Tetragonal MnCoPd2Ni8 from first principles

MnCoPd2Ni8 was modelled from CoPdNi4 (P4mm; itself made from Ni by substitution) by replacing 50% of the Co by Mn in an ordered pattern.

The geometry is from r2SCAN (our DFT code, 500 eV cutoff) under symmetry constraints. Values from PBEsol (our DFT code) and the machine-learned potential MACE-MPA-0 follow a separate relaxation.

Computing times, on virtual CPUs of a shared AMD EPYC server
Method | k-points | One run
r2SCAN (our DFT code) | 8×8×8 | 2 min on 2 CPUs
PBEsol (our DFT code) | 8×8×8 | 3.1 min on 1 CPU
MS-B86bl (VASP) | 8×8×8 | not given
r2SCAN+rVV10 (our DFT code) | 8×8×8 | 89 s on 2 CPUs
MACE-MPA-0 | n/a | under 1 s on 1 CPU
One run is the wall time to compute the 12-atom cell from scratch, at fixed geometry with those k-points, plus any analysis of its bands, orbitals and charges, which differs between methods.

r2SCAN tends to overstate a metal's moments. The formation energy's elemental references include antiferromagnetic fcc Mn. Bulk MnCoPd2Ni8 was computed with parallel spins. At its relaxed geometry under PBEsol, the lower of two antiparallel starts ends within 15 meV per magnetic atom, so the true order is left open.

data_MnCoPd2Ni8
_symmetry_space_group_name_H-M 'I4mm'
_symmetry_Int_Tables_number 107
_cell_length_a 3.631
_cell_length_b 3.631
_cell_length_c 21.178
_cell_angle_alpha 90
_cell_angle_beta 90
_cell_angle_gamma 90
loop_
_atom_site_label
_atom_site_fract_x
_atom_site_fract_y
_atom_site_fract_z
Mn1 0 0 0.4085
Co1 0 0 0.9097
Ni1 0 0 0.0934
Ni2 0 0 0.5936
Ni3 0 0.5 0.1704
Ni4 0 0 0.2479
Ni5 0 0 0.7481
Ni6 0 0.5 0.3261
Pd1 0 0.5 0.0029

Method | Formation energy (eV/atom) | Spin moment per atom (μB) | Volume per atom (Å³) | Bulk modulus (GPa)
r2SCAN | −0.029 | 1.00 | 11.63 | 196
PBEsol | 0.027 | 0.88 | 11.33 | 210
MACE-MPA-0 | 0.012 | n/a | 11.94 | 190

It has no band gap in r2SCAN, and the states at the Fermi level are mainly Ni d. The hybrid HSE06 in our DFT code has no result, as it relaxes the crystal to another structure.

At 0 K, PBEsol finds no imaginary vibration at the zone centre. Its r2SCAN energy of mixing from CoPdNi4 and MnPdNi4 in the P4mm structure is −17 meV/atom.